Relaxed structures: LuTaO4

Films of LuTaO4 with (010) faces were cut to different thicknesses. Each has the bulk's composition, and bare surfaces. Indices refer to the conventional cell of the ordered crystal (C2/c). The in-plane lattice was held at the bulk's, and all atoms relaxed.

The (010) surface of LuTaO4 (C2/c), 5.4 Å film, relaxed in PBE (VASP):
12
Lattice="5.2559 0 0 -0.4724 5.0272 0 0 0 17.7519" pbc="T T F"
O 0.992 2.765 6.545
O 3.555 4.776 6.545
Ta -0.354 3.77 7.377
Lu 2.51 1.257 7.569
O 0.987 0.061 8.413
O 4.033 2.452 8.413
O 3.615 0.061 9.339
O 1.405 2.452 9.339
Lu -0.118 1.257 10.183
Ta 2.274 3.77 10.375
O 3.62 2.765 11.207
O 0.927 4.776 11.207

The (010) surface of LuTaO4 (C2/c), 10.9 Å film, relaxed in PBE (VASP):
24
Lattice="5.2559 0 0 -0.4724 5.0272 0 0 0 23.1927" pbc="T T F"
O 0.996 2.796 6.526
O 3.551 4.745 6.526
Ta -0.354 3.77 7.376
Lu 2.51 1.257 7.559
O 0.94 0.108 8.403
O 4.079 2.406 8.403
O 1.482 2.542 9.298
O 3.065 4.999 9.298
Lu -0.118 1.257 10.15
Ta 2.274 3.77 10.476
O 3.679 2.635 11.23
O 0.868 4.906 11.23
O 3.915 0.121 11.963
O 1.105 2.393 11.963
Ta 2.51 1.257 12.717
Lu -0.354 3.77 13.043
O 1.718 0.028 13.895
O 3.302 2.486 13.895
O 0.704 2.622 14.79
O 3.843 4.919 14.79
Lu 2.274 3.77 15.634
Ta -0.118 1.257 15.816
O 1.232 0.282 16.667
O 3.787 2.232 16.667

The (010) surface of LuTaO4 (C2/c), 16.3 Å film, relaxed in PBE (VASP):
36
Lattice="5.2559 0 0 -0.4724 5.0272 0 0 0 28.6336" pbc="T T F"
O 0.995 2.796 6.526
O 3.552 4.745 6.526
Ta -0.354 3.77 7.378
Lu 2.51 1.257 7.56
O 0.94 0.108 8.406
O 4.08 2.406 8.406
O 1.485 2.541 9.294
O 3.062 5 9.294
Lu -0.118 1.257 10.149
Ta 2.274 3.77 10.473
O 3.68 2.642 11.235
O 0.867 4.899 11.235
O 3.919 0.134 11.947
O 1.101 2.379 11.947
Ta 2.51 1.257 12.715
Lu -0.354 3.77 13.028
O 3.246 2.526 13.889
O 1.301 5.014 13.889
O 0.618 2.526 14.745
O 3.929 5.014 14.745
Lu 2.274 3.77 15.606
Ta -0.118 1.257 15.919
O 1.291 0.134 16.687
O 3.729 2.379 16.687
O 1.052 2.642 17.399
O 3.495 4.899 17.399
Ta -0.354 3.77 18.16
Lu 2.51 1.257 18.484
O 4.113 2.541 19.34
O 0.434 5 19.34
O 3.568 0.108 20.228
O 1.452 2.406 20.228
Lu -0.118 1.257 21.073
Ta 2.274 3.77 21.256
O 3.623 2.796 22.107
O 0.924 4.745 22.107
